Relaxed structures: NaMgSb

In NaMgSb, one Mg atom in 16 was replaced by Ca or Ag. All runs used one cell of 48 atoms, in which the atoms and the lattice relaxed.

NaMgSb (P4/nmm), relaxed in HSE12 (VASP):
{"group": "P4/nmm", "origin": 2, "cell": {"a": 4.618, "c": 7.635}, "sites": [["Mg", "2a", 0.25, 0.75, 0], ["Na", "2c", 0.25, 0.25, 0.3587], ["Sb", "2c", 0.25, 0.25, 0.7746]]}

NaMgSb (P4/nmm), relaxed in HSE06 (our DFT code):
{"group": "P4/nmm", "origin": 2, "cell": {"a": 4.634, "c": 7.655}, "sites": [["Mg", "2a", 0.25, 0.75, 0], ["Na", "2c", 0.25, 0.25, 0.3587], ["Sb", "2c", 0.25, 0.25, 0.7747]]}

Ca substituting for Mg in NaMgSb (P4/nmm), 1 in 16, relaxed in r2SCAN (our DFT code):
{"group": "I-42m", "cell": {"a": 13.216, "c": 15.304}, "sites": [["Ca", "2a", 0, 0, 0], ["Mg", "2b", 0, 0, 0.5], ["Mg", "4c", 0, 0.5, 0], ["Mg", "8f", 0, 0.2539, 0], ["Mg", "8g", 0, 0.2492, 0.5], ["Mg", "8i", 0.2482, 0.2482, 0.5005], ["Na", "8i", 0.1244, 0.1244, 0.6792], ["Na", "8i", 0.1295, 0.1295, 0.1817], ["Na", "16j", 0.1243, 0.3731, 0.3203], ["Sb", "8i", 0.1238, 0.1238, 0.3881], ["Sb", "8i", 0.131, 0.131, 0.8855], ["Sb", "16j", 0.1238, 0.3744, 0.6123]]}

Ca substituting for Mg in NaMgSb (P4/nmm), 1 in 16, relaxed in PBEsol (our DFT code):
{"group": "I-42m", "cell": {"a": 13.117, "c": 15.275}, "sites": [["Ca", "2a", 0, 0, 0], ["Mg", "2b", 0, 0, 0.5], ["Mg", "4c", 0, 0.5, 0], ["Mg", "8f", 0, 0.2536, 0], ["Mg", "8g", 0, 0.2493, 0.5], ["Mg", "8i", 0.2483, 0.2483, 0.5007], ["Na", "8i", 0.1246, 0.1246, 0.6783], ["Na", "8i", 0.1286, 0.1286, 0.1809], ["Na", "16j", 0.1243, 0.3731, 0.3211], ["Sb", "8i", 0.124, 0.124, 0.3869], ["Sb", "8i", 0.1305, 0.1305, 0.8845], ["Sb", "16j", 0.1238, 0.3745, 0.6136]]}

Ca substituting for Mg in NaMgSb (P4/nmm), 1 in 16, relaxed in HSE12 (VASP):
{"group": "I-42m", "cell": {"a": 13.161, "c": 15.294}, "sites": [["Ca", "2a", 0, 0, 0], ["Mg", "2b", 0, 0, 0.5], ["Mg", "4c", 0, 0.5, 0], ["Mg", "8f", 0, 0.254, 0], ["Mg", "8g", 0, 0.2492, 0.5], ["Mg", "8i", 0.248, 0.248, 0.5006], ["Na", "8i", 0.1242, 0.1242, 0.6791], ["Na", "8i", 0.1297, 0.1297, 0.1818], ["Na", "16j", 0.124, 0.3729, 0.3204], ["Sb", "8i", 0.1238, 0.1238, 0.3881], ["Sb", "8i", 0.1314, 0.1314, 0.8854], ["Sb", "16j", 0.1237, 0.3744, 0.6123]]}

Ca substituting for Mg in NaMgSb (P4/nmm), 1 in 16, relaxed in HSE06 (our DFT code):
{"group": "I-42m", "cell": {"a": 13.201, "c": 15.333}, "sites": [["Ca", "2a", 0, 0, 0], ["Mg", "2b", 0, 0, 0.5], ["Mg", "4c", 0, 0.5, 0], ["Mg", "8f", 0, 0.2539, 0], ["Mg", "8g", 0, 0.2492, 0.5], ["Mg", "8i", 0.248, 0.248, 0.5006], ["Na", "8i", 0.1243, 0.1243, 0.6791], ["Na", "8i", 0.1297, 0.1297, 0.1819], ["Na", "16j", 0.1242, 0.3732, 0.3204], ["Sb", "8i", 0.1238, 0.1238, 0.3881], ["Sb", "8i", 0.1312, 0.1312, 0.8855], ["Sb", "16j", 0.1237, 0.3744, 0.6123]]}

Ag substituting for Mg in NaMgSb (P4/nmm), 1 in 16, relaxed in r2SCAN (our DFT code):
{"group": "I-42m", "cell": {"a": 13.047, "c": 15.337}, "sites": [["Ag", "2a", 0, 0, 0], ["Mg", "2b", 0, 0, 0.5], ["Mg", "4c", 0, 0.5, 0], ["Mg", "8f", 0, 0.2434, 0], ["Mg", "8g", 0, 0.2506, 0.5], ["Mg", "8i", 0.2494, 0.2494, 0.9991], ["Na", "8i", 0.1197, 0.1197, 0.1768], ["Na", "8i", 0.1274, 0.1274, 0.6784], ["Na", "16j", 0.1244, 0.3743, 0.8198], ["Sb", "8i", 0.1245, 0.1245, 0.3863], ["Sb", "8i", 0.1265, 0.1265, 0.8836], ["Sb", "16j", 0.1244, 0.3736, 0.1122]]}

Ag substituting for Mg in NaMgSb (P4/nmm), 1 in 16, relaxed in PBEsol (our DFT code):
{"group": "I-42m", "cell": {"a": 12.948, "c": 15.306}, "sites": [["Ag", "2a", 0, 0, 0], ["Mg", "2b", 0, 0, 0.5], ["Mg", "4c", 0, 0.5, 0], ["Mg", "8f", 0, 0.2428, 0], ["Mg", "8g", 0, 0.2505, 0.5], ["Mg", "8i", 0.2493, 0.2493, 0.9988], ["Na", "8i", 0.1204, 0.1204, 0.1761], ["Na", "8i", 0.1272, 0.1272, 0.6779], ["Na", "16j", 0.1241, 0.3743, 0.8206], ["Sb", "8i", 0.1246, 0.1246, 0.385], ["Sb", "8i", 0.1256, 0.1256, 0.8827], ["Sb", "16j", 0.1243, 0.3734, 0.1134]]}
